Relaxed structures: Si3Ge2Sn

A uniaxial stress strained Si3Ge2Sn along [100]. Positive strain is tensile. Indices refer to the conventional cell of the ordered crystal (Imm2). On the tetragonal axes of the simpler crystal in which Si and Ge aren't told apart, [100] is of the type <100>. The atoms and the rest of the lattice relaxed, so that the only stress is the imposed one.

Si3Ge2Sn (Imm2), -0.8% uniaxial strain along [100], relaxed in PBEsol (GPAW):
{"group": "Imm2", "cell": {"a": 3.998, "b": 4.031, "c": 17.165}, "sites": [["Ge", "2a", 0, 0, 0.9977], ["Ge", "2b", 0, 0.5, 0.0805], ["Si", "2a", 0, 0, 0.3433], ["Si", "2a", 0, 0, 0.6597], ["Si", "2b", 0, 0.5, 0.418], ["Sn", "2b", 0, 0.5, 0.7508]]}

Si3Ge2Sn (Imm2), -1.6% uniaxial strain along [100], relaxed in PBEsol (GPAW):
{"group": "Imm2", "cell": {"a": 3.965, "b": 4.033, "c": 17.217}, "sites": [["Ge", "2a", 0, 0, 0.0804], ["Ge", "2b", 0, 0.5, 0.9979], ["Si", "2a", 0, 0, 0.4178], ["Si", "2b", 0, 0.5, 0.3435], ["Si", "2b", 0, 0.5, 0.6599], ["Sn", "2a", 0, 0, 0.7506]]}

Si3Ge2Sn (Imm2), -2.4% uniaxial strain along [100], relaxed in PBEsol (GPAW):
{"group": "Imm2", "cell": {"a": 3.933, "b": 4.034, "c": 17.269}, "sites": [["Ge", "2a", 0, 0, 0.9981], ["Ge", "2b", 0, 0.5, 0.0802], ["Si", "2a", 0, 0, 0.3437], ["Si", "2a", 0, 0, 0.66], ["Si", "2b", 0, 0.5, 0.4176], ["Sn", "2b", 0, 0.5, 0.7503]]}

Si3Ge2Sn (Imm2), -2.4% uniaxial strain along [100], other dimensions held, relaxed in PBEsol (GPAW):
{"group": "Imm2", "cell": {"a": 3.933, "b": 4.03, "c": 17.112}, "sites": [["Ge", "2a", 0, 0, 0.9981], ["Ge", "2b", 0, 0.5, 0.0801], ["Si", "2a", 0, 0, 0.3438], ["Si", "2a", 0, 0, 0.66], ["Si", "2b", 0, 0.5, 0.4176], ["Sn", "2b", 0, 0.5, 0.7504]]}
